AuCu4Mg4 (I4/mmm)

This crystal was built from AuCu4Zn4 (I4/mmm) by replacing Zn by Mg.

Method
Structure relaxed by r2SCAN in our DFT code. Relaxed separately: the hybrid HSE06 (our DFT code) and the machine-learned potential SevenNet-l3i5.

Computing times, on virtual CPUs of a shared AMD EPYC server
Method | k-points | One run
r2SCAN (our DFT code) | 9×9×9 | 80 s on 1 CPU
r2SCAN (VASP) | 9×9×9 | not given
r2SCAN+SOC (our DFT code) | 9×9×9 | 82 s on 2 CPUs
HSE06 (our DFT code) | 9×9×9 | 46 s on 16 CPUs
SevenNet-l3i5 | n/a | under 1 s on 1 CPU
One run is the wall time to compute the 9-atom cell from scratch, at fixed geometry with those k-points, plus any analysis of its bands, orbitals and charges, which differs between methods.

HSE06 tends to make a metal's bands too wide and its moments too large, so a GGA is often nearer to measurement. The density of states is a broadened average over interpolated bands, and can be 20% or more from the value at the Fermi level itself.

Properties
Property | r2SCAN | HSE06 | SevenNet-l3i5
Formation energy (eV/atom) | −0.110 | −0.137 | −0.150
Volume per atom (Å³) | 15.36 | 15.85 | 15.76
Bulk modulus (GPa) | n/a | n/a | 79
Density of states within 0.4 eV of E_F (states/eV per atom) | 0.29 | 0.26 | n/a

It has no band gap in r2SCAN. It has none in HSE06 either.

Stability
At 0 K, SevenNet-l3i5 finds no imaginary vibration in a supercell of 72 atoms.

Structure
data_AuCu4Mg4
_symmetry_space_group_name_H-M 'I4/mmm'
_symmetry_Int_Tables_number 139
_cell_length_a 8.606
_cell_length_b 8.606
_cell_length_c 3.733
_cell_angle_alpha 90
_cell_angle_beta 90
_cell_angle_gamma 90
loop_
_atom_site_label
_atom_site_fract_x
_atom_site_fract_y
_atom_site_fract_z
Cu1 0 0.3531 0
Mg1 0.3341 0.3341 0
Au1 0 0 0